Relaxed structures: WMo5Al2

In WMo5Al2, every Mo atom was replaced by Ti, Nb or Ta. Each began in the structure of WMo5Al2, and the atoms and the lattice relaxed within its symmetry.

WMo5Al2 (P-4m2), relaxed in PBEsol:
{"group": "P-4m2", "cell": {"a": 4.916, "c": 4.947}, "sites": [["Al", "2g", 0, 0.5, 0.748], ["Mo", "1d", 0, 0, 0.5], ["Mo", "4k", 0.2498, 0.5, 0.2484], ["W", "1a", 0, 0, 0]]}

WMo5Al2 (P-4m2), relaxed in HSEsol:
{"group": "P-4m2", "cell": {"a": 4.887, "c": 4.921}, "sites": [["Al", "2g", 0, 0.5, 0.748], ["Mo", "1d", 0, 0, 0.5], ["Mo", "4k", 0.2499, 0.5, 0.2485], ["W", "1a", 0, 0, 0]]}

WMo5Al2 (P-4m2), relaxed in HSE06:
{"group": "P-4m2", "cell": {"a": 4.914, "c": 4.95}, "sites": [["Al", "2g", 0, 0.5, 0.7479], ["Mo", "1d", 0, 0, 0.5], ["Mo", "4k", 0.2499, 0.5, 0.2484], ["W", "1a", 0, 0, 0]]}

WTi5Al2 (P-4m2), spin-polarized, relaxed in PBEsol:
{"group": "P-4m2", "cell": {"a": 5.01, "c": 5.066}, "sites": [["Al", "2g", 0, 0.5, 0.7502], ["Ti", "1d", 0, 0, 0.5], ["Ti", "4k", 0.2472, 0.5, 0.2391], ["W", "1a", 0, 0, 0]]}

WTi5Al2 (P-4m2), spin-polarized, relaxed in HSEsol (doubtful):
{"group": "P-4m2", "cell": {"a": 5.032, "c": 5.08}, "sites": [["Al", "2g", 0, 0.5, 0.7524], ["Ti", "1d", 0, 0, 0.5], ["Ti", "4k", 0.2473, 0.5, 0.2389], ["W", "1a", 0, 0, 0]]}

WTi5Al2 (P-4m2), spin-polarized, relaxed in HSE06 (doubtful):
{"group": "P-4m2", "cell": {"a": 5.086, "c": 5.101}, "sites": [["Al", "2g", 0, 0.5, 0.7543], ["Ti", "1d", 0, 0, 0.5], ["Ti", "4k", 0.2483, 0.5, 0.2414], ["W", "1a", 0, 0, 0]]}

WNb5Al2 (P-4m2), relaxed in PBEsol:
{"group": "P-4m2", "cell": {"a": 5.083, "c": 5.164}, "sites": [["Al", "2g", 0, 0.5, 0.7492], ["Nb", "1d", 0, 0, 0.5], ["Nb", "4k", 0.2439, 0.5, 0.2438], ["W", "1a", 0, 0, 0]]}

WNb5Al2 (P-4m2), relaxed in HSEsol:
{"group": "P-4m2", "cell": {"a": 5.05, "c": 5.196}, "sites": [["Al", "2g", 0, 0.5, 0.7481], ["Nb", "1d", 0, 0, 0.5], ["Nb", "4k", 0.2382, 0.5, 0.2427], ["W", "1a", 0, 0, 0]]}

WNb5Al2 (P-4m2), relaxed in HSE06:
{"group": "P-4m2", "cell": {"a": 5.081, "c": 5.229}, "sites": [["Al", "2g", 0, 0.5, 0.7481], ["Nb", "1d", 0, 0, 0.5], ["Nb", "4k", 0.2384, 0.5, 0.2425], ["W", "1a", 0, 0, 0]]}

WTa5Al2 (P-4m2), relaxed in PBEsol:
{"group": "P-4m2", "cell": {"a": 5.112, "c": 5.118}, "sites": [["Al", "2g", 0, 0.5, 0.7509], ["Ta", "1d", 0, 0, 0.5], ["Ta", "4k", 0.2497, 0.5, 0.2467], ["W", "1a", 0, 0, 0]]}

WTa5Al2 (P-4m2), relaxed in HSEsol:
{"group": "P-4m2", "cell": {"a": 5.107, "c": 5.111}, "sites": [["Al", "2g", 0, 0.5, 0.7502], ["Ta", "1d", 0, 0, 0.5], ["Ta", "4k", 0.2501, 0.5, 0.2459], ["W", "1a", 0, 0, 0]]}

WTa5Al2 (P-4m2), relaxed in HSE06:
{"group": "P-4m2", "cell": {"a": 5.136, "c": 5.161}, "sites": [["Al", "2g", 0, 0.5, 0.7496], ["Ta", "1d", 0, 0, 0.5], ["Ta", "4k", 0.2484, 0.5, 0.2453], ["W", "1a", 0, 0, 0]]}

WNb5Al2 (P-4m2), held on the lattice of WMo5Al2, relaxed in r2SCAN:
{"group": "P-4m2", "cell": {"a": 4.94, "c": 4.972}, "sites": [["Al", "2g", 0, 0.5, 0.7495], ["Nb", "1d", 0, 0, 0.5], ["Nb", "4k", 0.2463, 0.5, 0.2456], ["W", "1a", 0, 0, 0]]}

WNb5Al2 (P-4m2), held on the lattice of WMo5Al2, relaxed in PBEsol:
{"group": "P-4m2", "cell": {"a": 4.916, "c": 4.947}, "sites": [["Al", "2g", 0, 0.5, 0.7495], ["Nb", "1d", 0, 0, 0.5], ["Nb", "4k", 0.2474, 0.5, 0.2459], ["W", "1a", 0, 0, 0]]}

WNb5Al2 (P-4m2), held on the lattice of WMo5Al2, relaxed in HSEsol:
{"group": "P-4m2", "cell": {"a": 4.887, "c": 4.921}, "sites": [["Al", "2g", 0, 0.5, 0.7491], ["Nb", "1d", 0, 0, 0.5], ["Nb", "4k", 0.245, 0.5, 0.2452], ["W", "1a", 0, 0, 0]]}

WNb5Al2 (P-4m2), held on the lattice of WMo5Al2, relaxed in HSE06:
{"group": "P-4m2", "cell": {"a": 4.914, "c": 4.95}, "sites": [["Al", "2g", 0, 0.5, 0.7483], ["Nb", "1d", 0, 0, 0.5], ["Nb", "4k", 0.2414, 0.5, 0.2445], ["W", "1a", 0, 0, 0]]}
